Relaxed structures: CuAuSn

Films of CuAuSn with (100) faces were cut to different thicknesses. Each has the bulk's composition, and bare surfaces. The in-plane lattice was held at the bulk's, and all atoms relaxed.

CuAuSn (I4/mmm), relaxed in LDA (SIESTA):
{"group": "I4/mmm", "cell": {"a": 4.043, "c": 12.74}, "sites": [["Au", "4e", 0, 0, 0.1283], ["Cu", "4c", 0, 0.5, 0], ["Sn", "4e", 0, 0, 0.3428]]}

The (100) surface of CuAuSn (I4/mmm), 4.1 Å film, relaxed in r2SCAN (our DFT code):
12
Lattice="12.7917 0 0 0 4.1202 0 0 0 15.0407" pbc="T T F"
Sn 1.925 2.06 6.176
Sn 10.866 2.06 6.176
Cu 0 0 6.428
Au 4.528 2.06 6.873
Au 8.264 2.06 6.873
Cu 6.396 0 7.046
Cu 0 2.06 7.995
Au 1.868 0 8.168
Au 10.924 0 8.168
Cu 6.396 2.06 8.612
Sn 4.471 0 8.865
Sn 8.321 0 8.865

The (100) surface of CuAuSn (I4/mmm), 4.1 Å film, relaxed in PBEsol (our DFT code):
12
Lattice="12.7799 0 0 0 4.0814 0 0 0 15.0407" pbc="T T F"
Sn 1.916 2.041 6.236
Sn 10.864 2.041 6.236
Cu 0 0 6.479
Au 4.539 2.041 6.814
Au 8.241 2.041 6.814
Cu 6.39 0 6.971
Cu 0 2.041 8.07
Au 1.851 0 8.227
Au 10.929 0 8.227
Cu 6.39 2.041 8.562
Sn 4.474 0 8.804
Sn 8.306 0 8.804

The (100) surface of CuAuSn (I4/mmm), 4.1 Å film, relaxed in r2SCAN+SOC (our DFT code):
12
Lattice="12.8155 0 0 0 4.1025 0 0 0 15.0407" pbc="T T F"
Sn 1.974 2.051 6.199
Sn 10.841 2.051 6.199
Cu 0 0 6.399
Au 4.572 2.051 6.88
Au 8.244 2.051 6.88
Cu 6.408 0 7.057
Cu 0 2.051 7.984
Au 1.836 0 8.161
Au 10.98 0 8.161
Cu 6.408 2.051 8.642
Sn 4.434 0 8.841
Sn 8.382 0 8.841

The (100) surface of CuAuSn (I4/mmm), 4.1 Å film, relaxed in LDA (SIESTA):
12
Lattice="12.7401 0 0 0 4.0427 0 0 0 15.0407" pbc="T T F"
Sn 1.921 2.021 6.137
Sn 10.819 2.021 6.137
Cu 0 0 6.435
Au 4.526 2.021 6.869
Au 8.214 2.021 6.869
Cu 6.37 0 7.046
Cu 0 2.021 7.995
Au 1.844 0 8.172
Au 10.896 0 8.172
Cu 6.37 2.021 8.605
Sn 4.449 0 8.904
Sn 8.291 0 8.904

The (100) surface of CuAuSn (I4/mmm), 6.1 Å film, relaxed in r2SCAN (our DFT code):
18
Lattice="12.7917 0 0 0 4.1202 0 0 0 17.0813" pbc="T T F"
Cu 0 0 6.525
Sn 1.889 2.06 6.472
Sn 10.903 2.06 6.472
Au 4.664 2.06 6.608
Au 8.128 2.06 6.608
Cu 6.396 0 6.856
Au 1.654 0 8.541
Sn 4.306 0 8.541
Sn 8.485 0 8.541
Au 11.138 0 8.541
Cu 0 2.06 8.541
Cu 6.396 2.06 8.541
Cu 6.396 0 10.225
Au 4.664 2.06 10.474
Au 8.128 2.06 10.474
Cu 0 0 10.557
Sn 1.889 2.06 10.61
Sn 10.903 2.06 10.61

The (100) surface of CuAuSn (I4/mmm), 6.1 Å film, relaxed in PBEsol (our DFT code):
18
Lattice="12.7799 0 0 0 4.0814 0 0 0 17.0813" pbc="T T F"
Cu 0 0 6.526
Sn 1.903 2.041 6.485
Sn 10.877 2.041 6.485
Au 4.669 2.041 6.617
Au 8.11 2.041 6.617
Cu 6.39 0 6.864
Au 1.64 0 8.541
Sn 4.29 0 8.541
Sn 8.49 0 8.541
Au 11.14 0 8.541
Cu 0 2.041 8.541
Cu 6.39 2.041 8.541
Cu 6.39 0 10.217
Au 4.669 2.041 10.464
Au 8.11 2.041 10.464
Cu 0 0 10.556
Sn 1.903 2.041 10.597
Sn 10.877 2.041 10.597

The (100) surface of CuAuSn (I4/mmm), 6.1 Å film, relaxed in r2SCAN+SOC (our DFT code):
18
Lattice="12.8155 0 0 0 4.1025 0 0 0 17.0813" pbc="T T F"
Cu 0 0 6.534
Sn 1.918 2.051 6.478
Sn 10.897 2.051 6.478
Au 4.683 2.051 6.616
Au 8.132 2.051 6.616
Cu 6.408 0 6.848
Au 1.657 0 8.541
Sn 4.307 0 8.541
Sn 8.508 0 8.541
Au 11.158 0 8.541
Cu 0 2.051 8.541
Cu 6.408 2.051 8.541
Cu 6.408 0 10.233
Cu 0 0 10.547
Au 4.683 2.051 10.465
Au 8.132 2.051 10.465
Sn 1.918 2.051 10.603
Sn 10.897 2.051 10.603

The (100) surface of CuAuSn (I4/mmm), 6.1 Å film, relaxed in LDA (SIESTA):
18
Lattice="12.7401 0 0 0 4.0427 0 0 0 17.0813" pbc="T T F"
Cu 0 0 6.529
Sn 1.929 2.021 6.473
Sn 10.811 2.021 6.473
Au 4.718 2.021 6.589
Au 8.022 2.021 6.589
Cu 6.37 0 6.899
Au 1.598 0 8.541
Sn 4.24 0 8.541
Sn 8.5 0 8.541
Au 11.143 0 8.541
Cu 0 2.021 8.541
Cu 6.37 2.021 8.541
Cu 6.37 0 10.182
Au 4.718 2.021 10.492
Au 8.022 2.021 10.492
Cu 0 0 10.553
Sn 1.929 2.021 10.608
Sn 10.811 2.021 10.608

The (100) surface of CuAuSn (I4/mmm), 8.2 Å film, relaxed in r2SCAN (our DFT code):
24
Lattice="12.7917 0 0 0 4.1202 0 0 0 19.122" pbc="T T F"
Sn 1.812 2.06 6.411
Sn 10.98 2.06 6.411
Cu 0 0 6.478
Au 4.584 2.06 6.631
Au 8.208 2.06 6.631
Cu 6.396 0 6.919
Au 1.642 0 8.505
Au 11.15 0 8.505
Cu 6.396 2.06 8.489
Sn 4.328 0 8.63
Sn 8.464 0 8.63
Cu 0 2.06 8.724
Cu 6.396 0 10.398
Sn 2.068 2.06 10.492
Sn 10.724 2.06 10.492
Cu 0 0 10.633
Au 4.754 2.06 10.617
Au 8.037 2.06 10.617
Cu 0 2.06 12.203
Au 1.812 0 12.491
Au 10.98 0 12.491
Cu 6.396 2.06 12.644
Sn 4.584 0 12.711
Sn 8.208 0 12.711

The (100) surface of CuAuSn (I4/mmm), 8.2 Å film, relaxed in PBEsol (our DFT code):
24
Lattice="12.7799 0 0 0 4.0814 0 0 0 19.122" pbc="T T F"
Cu 0 0 6.514
Sn 1.806 2.041 6.493
Sn 10.974 2.041 6.493
Au 4.573 2.041 6.625
Au 8.207 2.041 6.625
Cu 6.39 0 6.893
Cu 6.39 2.041 8.445
Au 1.605 0 8.56
Sn 4.283 0 8.574
Sn 8.497 0 8.574
Au 11.175 0 8.56
Cu 0 2.041 8.863
Cu 6.39 0 10.259
Sn 2.107 2.041 10.548
Sn 10.673 2.041 10.548
Au 4.785 2.041 10.562
Au 7.995 2.041 10.562
Cu 0 0 10.677
Cu 0 2.041 12.229
Au 1.817 0 12.497
Au 10.963 0 12.497
Sn 4.584 0 12.629
Sn 8.196 0 12.629
Cu 6.39 2.041 12.608

The (100) surface of CuAuSn (I4/mmm), 8.2 Å film, relaxed in r2SCAN+SOC (our DFT code):
24
Lattice="12.8155 0 0 0 4.1025 0 0 0 19.122" pbc="T T F"
Cu 0 0 6.508
Sn 1.826 2.051 6.46
Sn 10.989 2.051 6.46
Au 4.594 2.051 6.629
Au 8.221 2.051 6.629
Cu 6.408 0 6.89
Au 1.628 0 8.541
Au 11.187 0 8.541
Cu 6.408 2.051 8.463
Sn 4.311 0 8.591
Sn 8.505 0 8.591
Cu 0 2.051 8.81
Cu 6.408 0 10.312
Sn 2.097 2.051 10.531
Sn 10.718 2.051 10.531
Au 4.779 2.051 10.581
Au 8.036 2.051 10.581
Cu 0 0 10.659
Cu 0 2.051 12.232
Au 1.813 0 12.493
Au 11.002 0 12.493
Cu 6.408 2.051 12.614
Sn 4.582 0 12.662
Sn 8.234 0 12.662

The (100) surface of CuAuSn (I4/mmm), 8.2 Å film, relaxed in LDA (SIESTA):
24
Lattice="12.7401 0 0 0 4.0427 0 0 0 19.122" pbc="T T F"
Cu 0 0 6.518
Sn 1.862 2.021 6.466
Sn 10.879 2.021 6.466
Au 4.652 2.021 6.622
Au 8.088 2.021 6.622
Cu 6.37 0 6.926
Au 1.591 0 8.53
Au 11.15 0 8.53
Cu 6.37 2.021 8.511
Sn 4.271 0 8.618
Sn 8.469 0 8.618
Cu 0 2.021 8.778
Cu 6.37 0 10.344
Sn 2.099 2.021 10.504
Sn 10.641 2.021 10.504
Cu 0 0 10.611
Au 4.779 2.021 10.592
Au 7.961 2.021 10.592
Cu 0 2.021 12.196
Au 1.718 0 12.5
Au 11.022 0 12.5
Cu 6.37 2.021 12.605
Sn 4.509 0 12.656
Sn 8.232 0 12.656
